Relaxed structures: W3S4Se2

In a sheet of W3S4Se2, every W atom was replaced by Nb, Mo, Sn or Re. Each began in the structure of W3S4Se2, and the atoms and the in-plane lattice relaxed within its symmetry.

A sheet of Nb3S4Se2, relaxed in PBEsol (VASP):
9
Lattice="8.8385 0.0004 0 -0.6324 3.2828 0 0 0 16.33" pbc="T T F"
S 3.758 0.724 6.503
S 0.648 1.827 6.594
S 6.321 2.92 6.589
Nb 0.01 0.002 8.088
Nb 5.611 1.081 8.059
Nb 2.588 2.201 8.085
S 3.784 0.729 9.645
Se 0.661 1.83 9.812
Se 6.287 2.913 9.782

A sheet of Mo3S4Se2, relaxed in PBEsol (VASP):
9
Lattice="8.4123 0.0001 0 -0.602 3.1249 0 0 0 16.2894" pbc="T T F"
S 3.605 0.694 6.503
S 6.013 2.779 6.546
S 0.595 1.735 6.552
Mo 0.001 0 8.088
Mo 5.389 1.038 8.063
Mo 2.421 2.087 8.058
S 3.603 0.694 9.6
Se 0.629 1.742 9.788
Se 5.982 2.773 9.781

A sheet of Sn3S4Se2, relaxed in PBEsol (VASP):
9
Lattice="9.7777 0.0001 0 -0.6997 3.6322 0 0 0 16.3435" pbc="T T F"
S 2.782 0.536 6.64
S 5.591 2.961 6.622
S 9.084 1.75 6.659
Sn 0.7 0.135 8.121
Sn 6.967 1.342 8.094
Sn 3.506 2.559 8.087
S 4.891 0.942 9.54
Se 1.427 2.158 9.731
Se 7.65 3.357 9.724

A sheet of Re3S4Se2, unstable to distortion according to a learned potential, relaxed in PBEsol (VASP):
9
Lattice="8.5836 0.0769 0 -0.5857 3.0404 0 0 0 16.2623" pbc="T T F"
S 3.709 0.715 6.379
S 6.053 2.743 6.493
S 0.728 1.717 6.736
Re 5.397 1.04 8.045
Re 2.765 2.109 8.043
Re 7.755 3.071 8.041
Se 0.742 1.72 9.579
S 3.709 0.715 9.72
Se 6.074 2.747 9.825

A sheet of Sn3S4Se2, held on the lattice of W3S4Se2, relaxed in PBEsol (VASP):
9
Lattice="8.4259 0.0001 0 -0.603 3.1301 0 0 0 16.3107" pbc="T T F"
S 3.761 0.724 4.743
S 0.339 1.688 6.149
Sn 2.857 2.173 6.397
S 5.452 2.673 7.483
Sn 0.185 0.036 8.048
S 2.805 0.54 8.934
Sn 5.305 1.022 9.391
Se 1.856 1.981 10.643
Se 5.722 2.725 11.246
